Computed properties of TiMoN2 (P-6m2)

The starting structure is that of NbN (P-6m2), with Nb replaced by equal parts of Ti and Mo in one ordered arrangement.

PBEsol: plane-wave DFT (VASP), gave the structure
SevenNet-l3i5: machine-learned potential, relaxed for itself

Computing times, on virtual CPUs of a shared server
Method | k-points | One run
PBEsol (VASP) | 16×16×7 | 46 s on 1 CPU
SevenNet-l3i5 | n/a | under 1 s on 1 CPU
One run is the wall time to compute the 4-atom cell from scratch, at fixed geometry with those k-points, plus any analysis of its bands, orbitals and charges, which differs between methods.

The density of states is a broadened average over interpolated bands, and can be 20% or more from the value at the Fermi level itself. The Fermi velocity is from interpolated bands, which at times puts it 10 to 20% too low.

The crystal is hexagonal (P-6m2). Its primitive cell in fractional coordinates:
a, b, c = 2.841, 2.841, 5.528 Å; α, β, γ = 90°, 90°, 120°
N 0.3333 0.6667 0.7546
N 0.3333 0.6667 0.2454
Ti 0.6667 0.3333 0.5
Mo 0.6667 0.3333 0

Property | PBEsol | SevenNet-l3i5
Formation energy (eV/atom) | −1.242 | −1.004
Volume per atom (Å³) | 9.66 | 10.21
Bulk modulus (GPa) | 331 | 272
Density of states at E_F (states/eV per atom) | 0.34 | n/a
Shear modulus (GPa) | 228 | 101
Debye temperature from elasticity (K) | 859 | 584
Highest phonon at Γ (cm⁻¹) | 605 | 610
Mean Fermi velocity (10⁵ m/s) | 2.1 | n/a

It has no band gap in PBEsol, and the states at the Fermi level are mainly Ti d and Mo d.

At 0 K, PBEsol finds no imaginary vibration at the zone centre.